Relaxed structures: Sn6Si5C

In Sn6Si5C, a fraction x of the Sn atoms was replaced by Ge. Every composition used one cell of 12 atoms with 6 of these sites, and the atoms and the lattice relaxed.

Sn6Si5C (Cm), relaxed in PBEsol (VASP):
{"group": "Cm", "cell": {"a": 15.3, "b": 4.061, "c": 9.914, "beta": 105.89}, "sites": [["C", "2a", 0.2376, 0, 0.4226], ["Si", "2a", 0.0393, 0, 0.6239], ["Si", "2a", 0.0781, 0.5, 0.095], ["Si", "2a", 0.1225, 0.5, 0.6729], ["Si", "2a", 0.4382, 0, 0.925], ["Si", "2a", 0.4652, 0.5, 0.3871], ["Sn", "2a", 0.101, 0, 0.2637], ["Sn", "2a", 0.1877, 0.5, 0.94], ["Sn", "2a", 0.2487, 0.5, 0.5413], ["Sn", "2a", 0.3087, 0, 0.0395], ["Sn", "2a", 0.3557, 0, 0.3301], ["Sn", "2a", 0.4172, 0.5, 0.759]]}

Sn5GeSi5C (Cm), relaxed in PBEsol (VASP):
{"group": "Cm", "cell": {"a": 15.102, "b": 4.003, "c": 9.809, "beta": 106.18}, "sites": [["C", "2a", 0.2315, 0, 0.4133], ["Ge", "2a", 0.1043, 0, 0.2659], ["Si", "2a", 0.0383, 0, 0.6189], ["Si", "2a", 0.081, 0.5, 0.1151], ["Si", "2a", 0.1215, 0.5, 0.6753], ["Si", "2a", 0.4426, 0, 0.9306], ["Si", "2a", 0.4705, 0.5, 0.3779], ["Sn", "2a", 0.1834, 0.5, 0.9449], ["Sn", "2a", 0.2452, 0.5, 0.5378], ["Sn", "2a", 0.3082, 0, 0.0355], ["Sn", "2a", 0.3558, 0, 0.3261], ["Sn", "2a", 0.4178, 0.5, 0.7587]]}

Sn3Ge3Si5C (Cm), relaxed in PBEsol (VASP):
{"group": "Cm", "cell": {"a": 14.753, "b": 3.932, "c": 9.493, "beta": 106.29}, "sites": [["C", "2a", 0.2332, 0, 0.4173], ["Ge", "2a", 0.105, 0, 0.2621], ["Ge", "2a", 0.1868, 0.5, 0.9513], ["Ge", "2a", 0.4178, 0.5, 0.7564], ["Si", "2a", 0.0366, 0, 0.6305], ["Si", "2a", 0.0812, 0.5, 0.102], ["Si", "2a", 0.1234, 0.5, 0.6949], ["Si", "2a", 0.4372, 0, 0.9104], ["Si", "2a", 0.4736, 0.5, 0.3804], ["Sn", "2a", 0.2488, 0.5, 0.55], ["Sn", "2a", 0.2998, 0, 0.0225], ["Sn", "2a", 0.3566, 0, 0.3221]]}

SnGe5Si5C (Cm), relaxed in r2SCAN (VASP):
{"group": "Cm", "cell": {"a": 14.381, "b": 3.836, "c": 9.295, "beta": 106.17}, "sites": [["C", "2a", 0.2398, 0, 0.4242], ["Ge", "2a", 0.1037, 0, 0.2647], ["Ge", "2a", 0.1876, 0.5, 0.947], ["Ge", "2a", 0.253, 0.5, 0.5468], ["Ge", "2a", 0.3552, 0, 0.3296], ["Ge", "2a", 0.4127, 0.5, 0.7496], ["Si", "2a", 0.0378, 0, 0.6274], ["Si", "2a", 0.0808, 0.5, 0.0992], ["Si", "2a", 0.1313, 0.5, 0.6837], ["Si", "2a", 0.4334, 0, 0.9095], ["Si", "2a", 0.462, 0.5, 0.377], ["Sn", "2a", 0.3028, 0, 0.0414]]}

SnGe5Si5C (Cm), relaxed in PBEsol (VASP):
{"group": "Cm", "cell": {"a": 14.345, "b": 3.817, "c": 9.285, "beta": 106.17}, "sites": [["C", "2a", 0.2397, 0, 0.4252], ["Ge", "2a", 0.1046, 0, 0.2664], ["Ge", "2a", 0.1867, 0.5, 0.9453], ["Ge", "2a", 0.2529, 0.5, 0.544], ["Ge", "2a", 0.3542, 0, 0.3312], ["Ge", "2a", 0.4119, 0.5, 0.7491], ["Si", "2a", 0.0375, 0, 0.6275], ["Si", "2a", 0.0813, 0.5, 0.1001], ["Si", "2a", 0.1319, 0.5, 0.6818], ["Si", "2a", 0.4339, 0, 0.91], ["Si", "2a", 0.4617, 0.5, 0.3763], ["Sn", "2a", 0.3037, 0, 0.043]]}

Ge6Si5C (Cm), relaxed in PBEsol (VASP):
{"group": "Cm", "cell": {"a": 14.133, "b": 3.789, "c": 9.112, "beta": 106.07}, "sites": [["C", "2a", 0.2414, 0, 0.4201], ["Ge", "2a", 0.1048, 0, 0.2645], ["Ge", "2a", 0.198, 0.5, 0.9541], ["Ge", "2a", 0.2535, 0.5, 0.542], ["Ge", "2a", 0.3, 0, 0.0412], ["Ge", "2a", 0.3538, 0, 0.3171], ["Ge", "2a", 0.409, 0.5, 0.7544], ["Si", "2a", 0.0365, 0, 0.6316], ["Si", "2a", 0.0812, 0.5, 0.0977], ["Si", "2a", 0.1333, 0.5, 0.6855], ["Si", "2a", 0.4263, 0, 0.9179], ["Si", "2a", 0.4623, 0.5, 0.3738]]}
